Relaxed structures: Pt2Ge

Films of Pt2Ge with (10-10) faces were cut to different thicknesses. Each has the bulk's composition, and bare surfaces. The in-plane lattice was held at the bulk's, and all atoms relaxed.

Pt2Ge (P-62m), relaxed in PBE (GPAW):
{"group": "P-62m", "cell": {"a": 6.825, "c": 3.529}, "sites": [["Ge", "1b", 0, 0, 0.5], ["Ge", "2c", "1/3", "2/3", 0], ["Pt", "3f", 0, 0.2836, 0], ["Pt", "3g", 0, 0.622, 0.5]]}

The (10-10) surface of Pt2Ge (P-62m), 5.9 Å film, relaxed in PBE (GPAW):
9
Lattice="6.8241 0 0 0 3.5296 0 0 0 17.4531" pbc="T T F"
Ge 0.037 0 6.679
Pt 5.144 1.765 6.661
Pt 2.48 0 7.031
Pt 4.876 0 8.727
Pt 0.588 1.765 8.727
Ge 3.097 1.765 8.727
Pt 2.48 0 10.422
Ge 0.037 0 10.774
Pt 5.144 1.765 10.792

The (10-10) surface of Pt2Ge (P-62m), 11.9 Å film, relaxed in PBE (GPAW):
18
Lattice="6.8241 0 0 0 3.5296 0 0 0 23.3786" pbc="T T F"
Ge 0.101 0 6.624
Pt 5.092 1.765 6.718
Pt 2.659 0 7.042
Pt 0.716 1.765 8.399
Ge 3.365 1.765 8.666
Pt 5.302 0 8.923
Pt 2.269 0 10.233
Ge 6.705 0 10.861
Pt 4.498 1.765 11.068
Pt 1.086 1.765 12.31
Ge 3.293 0 12.518
Pt 5.681 0 13.145
Pt 1.89 0 14.455
Ge 6.777 1.765 14.712
Pt 4.128 1.765 14.98
Pt 6.071 0 16.337
Pt 1.68 1.765 16.661
Ge 3.514 0 16.755

The (10-10) surface of Pt2Ge (P-62m), 17.8 Å film, relaxed in PBE (GPAW):
27
Lattice="6.8241 0 0 0 3.5296 0 0 0 29.3041" pbc="T T F"
Ge 0.211 0 6.664
Pt 5.219 1.765 6.714
Pt 2.753 0 7.079
Pt 0.802 1.765 8.495
Ge 3.404 1.765 8.713
Pt 5.309 0 8.877
Pt 2.315 0 10.347
Ge 6.743 0 10.79
Pt 4.53 1.765 11.045
Pt 1.156 1.765 12.371
Ge 3.283 0 12.656
Pt 5.734 0 13.029
Pt 1.814 0 14.652
Pt 4.087 1.765 14.652
Ge 6.715 1.765 14.652
Pt 5.734 0 16.275
Ge 3.283 0 16.648
Pt 1.156 1.765 16.933
Pt 4.53 1.765 18.259
Ge 6.743 0 18.514
Pt 2.315 0 18.957
Pt 5.309 0 20.427
Ge 3.404 1.765 20.592
Pt 0.802 1.765 20.809
Pt 2.753 0 22.225
Ge 0.211 0 22.641
Pt 5.219 1.765 22.59
